Relaxed structures: Ga3AlAs4

In Ga3AlAs4, one Ga atom in 12 (site 2 of 2) was replaced by Zn, Ge or In. All runs used one cell of 32 atoms, in which the atoms and the lattice relaxed.

Zn substituting for Ga (site 2 of 2) in Ga3AlAs4 (Pmm2), 1 in 12, relaxed in PBEsol (GPAW):
{"group": "Fmm2", "cell": {"a": 16.067, "b": 16.07, "c": 11.366}, "sites": [["Al", "8b", 0.25, 0.25, 0.3754], ["Al", "8c", 0, 0.2493, 0.3736], ["As", "8c", 0, 0.1237, 0.252], ["As", "8c", 0, 0.125, 0.7495], ["As", "8d", 0.123, 0, 0.498], ["As", "8d", 0.1247, 0, 0.0007], ["As", "16e", 0.1248, 0.2494, 0.4994], ["As", "16e", 0.2494, 0.125, 0.2506], ["Ga", "4a", 0, 0, 0.8745], ["Ga", "8d", 0.2492, 0, 0.3767], ["Ga", "16e", 0.1235, 0.1256, 0.1258], ["Ga", "16e", 0.1257, 0.1234, 0.6243], ["Zn", "4a", 0, 0, 0.3739]]}

Ge substituting for Ga (site 2 of 2) in Ga3AlAs4 (Pmm2), 1 in 12, relaxed in PBEsol (GPAW):
{"group": "Fmm2", "cell": {"a": 16.138, "b": 16.152, "c": 11.41}, "sites": [["Al", "8b", 0.25, 0.25, 0.3746], ["Al", "8d", 0.2495, 0, 0.3735], ["As", "8c", 0, 0.1249, 0.2504], ["As", "8c", 0, 0.1268, 0.7482], ["As", "8d", 0.1255, 0, 0.4994], ["As", "8d", 0.1272, 0, 0.0018], ["As", "16e", 0.1256, 0.2499, 0.4996], ["As", "16e", 0.2499, 0.1252, 0.2507], ["Ga", "4a", 0, 0, 0.3754], ["Ga", "8c", 0, 0.2494, 0.3763], ["Ga", "16e", 0.1246, 0.126, 0.1256], ["Ga", "16e", 0.1259, 0.1247, 0.6243], ["Ge", "4a", 0, 0, 0.8753]]}

In substituting for Ga (site 2 of 2) in Ga3AlAs4 (Pmm2), 1 in 12, relaxed in PBEsol (GPAW):
{"group": "Fmm2", "cell": {"a": 16.153, "b": 16.161, "c": 11.426}, "sites": [["Al", "8b", 0.25, 0.25, 0.3745], ["Al", "8d", 0.2483, 0, 0.3749], ["As", "8c", 0, 0.124, 0.25], ["As", "8c", 0, 0.1311, 0.744], ["As", "8d", 0.1244, 0, 0.5], ["As", "8d", 0.1314, 0, 0.006], ["As", "16e", 0.1256, 0.2492, 0.9986], ["As", "16e", 0.2492, 0.1253, 0.7515], ["Ga", "4a", 0, 0, 0.3754], ["Ga", "8c", 0, 0.2482, 0.375], ["Ga", "16e", 0.1257, 0.1262, 0.6229], ["Ga", "16e", 0.126, 0.1258, 0.127], ["In", "4a", 0, 0, 0.8753]]}
